Relaxed structures: CaAlSi

The outermost plane of Ca on both faces of a (11-20) film of CaAlSi was replaced by Sr, Cd or Ba. The film has 15 atoms in its cell. They relaxed, at the in-plane lattice that an earlier step gave it.

A (11-20) film of CaAlSi, about 10 Å thick (on the ordered crystal's own axes), relaxed in PBEsol (GPAW):
15
Lattice="4.2927 0 0 0 7.2571 0 0 0 21.3798" pbc="T T F"
Al 2.146 6.063 6.301
Si 2.146 1.273 6.44
Ca 0 3.498 6.382
Si 2.146 4.877 8.527
Ca 0 7.252 8.529
Al 2.146 2.415 8.562
Si 2.146 1.238 10.69
Ca 0 3.652 10.69
Al 2.146 6.038 10.69
Al 2.146 2.415 12.818
Si 2.146 4.877 12.853
Ca 0 7.252 12.851
Si 2.146 1.273 14.94
Ca 0 3.498 14.998
Al 2.146 6.063 15.079

A (11-20) film of CaAlSi, about 10 Å thick (on the ordered crystal's own axes), with Sr for the outermost Ca, relaxed in PBEsol (GPAW):
15
Lattice="4.2927 0 0 0 7.2571 0 0 0 21.778" pbc="T T F"
Sr 0 3.499 6.369
Al 2.146 6.076 6.507
Si 2.146 1.235 6.668
Si 2.146 4.882 8.732
Ca 0 7.254 8.743
Al 2.146 2.425 8.763
Si 2.146 1.242 10.889
Ca 0 3.656 10.889
Al 2.146 6.044 10.889
Al 2.146 2.425 13.015
Si 2.146 4.882 13.046
Ca 0 7.254 13.035
Si 2.146 1.235 15.11
Al 2.146 6.076 15.271
Sr 0 3.499 15.409

A (11-20) film of CaAlSi, about 10 Å thick (on the ordered crystal's own axes), with Cd for the outermost Ca, relaxed in PBEsol (GPAW):
15
Lattice="4.2927 0 0 0 7.2571 0 0 0 21.778" pbc="T T F"
Al 2.146 6.01 6.532
Si 2.146 1.3 6.588
Cd 0 2.9 6.76
Al 2.146 2.558 8.727
Ca 0 0.112 8.767
Si 2.146 5.003 8.792
Si 2.146 1.405 10.889
Ca 0 3.789 10.889
Al 2.146 6.212 10.889
Ca 0 0.112 13.011
Si 2.146 5.003 12.987
Al 2.146 2.558 13.051
Cd 0 2.9 15.018
Si 2.146 1.3 15.19
Al 2.146 6.01 15.246

A (11-20) film of CaAlSi, about 10 Å thick (on the ordered crystal's own axes), with Ba for the outermost Ca, relaxed in PBEsol (GPAW):
15
Lattice="4.2927 0 0 0 7.2571 0 0 0 21.778" pbc="T T F"
Ba 0 3.484 6.172
Al 2.146 6.089 6.543
Si 2.146 1.208 6.704
Si 2.146 4.883 8.741
Ca 0 0.006 8.764
Al 2.146 2.438 8.768
Si 2.146 1.245 10.889
Ca 0 3.657 10.889
Al 2.146 6.051 10.889
Ca 0 0.006 13.014
Al 2.146 2.438 13.01
Si 2.146 4.883 13.037
Si 2.146 1.208 15.074
Al 2.146 6.089 15.235
Ba 0 3.484 15.606
